Relaxed structures: Al3PAs2

Hydrostatic pressure was applied to Al3PAs2. The atoms and the lattice relaxed at each pressure.

Al3PAs2 (P3m1), at 1 GPa, relaxed in PBEsol (VASP):
{"group": "P3m1", "cell": {"a": 3.95, "c": 9.677}, "sites": [["Al", "1a", 0, 0, 0.9999], ["Al", "1b", "1/3", "2/3", 0.66], ["Al", "1c", "2/3", "1/3", 0.34], ["As", "1a", 0, 0, 0.7473], ["As", "1c", "2/3", "1/3", 0.087], ["P", "1b", "1/3", "2/3", 0.4158]]}

Al3PAs2 (P3m1), at 2 GPa, relaxed in PBEsol (VASP):
{"group": "P3m1", "cell": {"a": 3.934, "c": 9.639}, "sites": [["Al", "1a", 0, 0, 0.9999], ["Al", "1b", "1/3", "2/3", 0.6599], ["Al", "1c", "2/3", "1/3", 0.34], ["As", "1a", 0, 0, 0.7473], ["As", "1c", "2/3", "1/3", 0.0871], ["P", "1b", "1/3", "2/3", 0.4157]]}

Al3PAs2 (P3m1), at 3 GPa, relaxed in PBEsol (VASP):
{"group": "P3m1", "cell": {"a": 3.919, "c": 9.602}, "sites": [["Al", "1a", 0, 0, 0.9999], ["Al", "1b", "1/3", "2/3", 0.6599], ["Al", "1c", "2/3", "1/3", 0.3401], ["As", "1a", 0, 0, 0.7473], ["As", "1c", "2/3", "1/3", 0.0872], ["P", "1b", "1/3", "2/3", 0.4156]]}

Al3PAs2 (P3m1), at 4 GPa, relaxed in PBEsol (VASP):
{"group": "P3m1", "cell": {"a": 3.905, "c": 9.567}, "sites": [["Al", "1a", 0, 0, 0.9999], ["Al", "1b", "1/3", "2/3", 0.6599], ["Al", "1c", "2/3", "1/3", 0.3401], ["As", "1a", 0, 0, 0.7474], ["As", "1c", "2/3", "1/3", 0.0872], ["P", "1b", "1/3", "2/3", 0.4155]]}
